Zn3Mg3Se5Te (C2/m)

This crystal was modelled from Pb3Sn3Se5Te (C2/m; itself made from PbSe by substitution) by replacing Pb by Zn, then replacing Sn by Mg.

VASP relaxed the cell in r2SCAN, with PBE PAW potentials (Mg, Zn, Se, Te), a 450 eV cutoff, Gaussian smearing of 0.1 eV. That geometry also served for the hybrid HSE06 (VASP). A copy was also relaxed with PBEsol (VASP).

Computing times, on virtual CPUs of a shared Intel Xeon server
Method | k-points | One run
r2SCAN (VASP) | 7×7×4 | not given
r2SCAN (GPAW) | 7×7×4 | 54 min on 8 CPUs
PBEsol (VASP) | 7×7×4 | not given
HSE06 (VASP) | 4×4×3 | not given
One run is the wall time to compute the 12-atom cell from scratch, at fixed geometry with those k-points, plus any analysis of its bands, orbitals and charges, which differs between methods.

A machine-learned potential finds that this structure, once disturbed, distorts and gains at least 28 meV per atom. Spin-orbit coupling is left out of the properties listed below, though the crystal holds Te. The density of states is a broadened average over interpolated bands, and can be 20% or more from the value at the Fermi level itself.

data_Zn3Mg3Se5Te
_symmetry_space_group_name_H-M 'C2/m'
_symmetry_Int_Tables_number 12
_cell_length_a 12.424
_cell_length_b 5.477
_cell_length_c 7.801
_cell_angle_alpha 90
_cell_angle_beta 109.94
_cell_angle_gamma 90
loop_
_atom_site_label
_atom_site_fract_x
_atom_site_fract_y
_atom_site_fract_z
Se1 0.1732 0 0.355
Se2 0 0.5 0.5
Se3 0.1554 0 0.8428
Mg1 0.322 0 0.1718
Mg2 0 0 0.5
Te1 0 0.5 0
Zn1 0 0 0
Zn2 0.3406 0 0.6461

At 0 K, the machine-learned potential PET-MAD-S 1.6 finds it unstable, with imaginary vibration at the zone centre (down to 46i cm⁻¹).

Property | Method and value
Band gap (eV) | r2SCAN gives 0.08, HSE06 gives 0.37, PBEsol gives 0.00
Formation energy (eV/atom) | r2SCAN gives −0.911, PBEsol gives −0.758
Volume per atom (Å³) | r2SCAN gives 20.79, PBEsol gives 20.14
Density of states within 0.4 eV of E_F (states/eV per atom) | PBEsol gives 0.27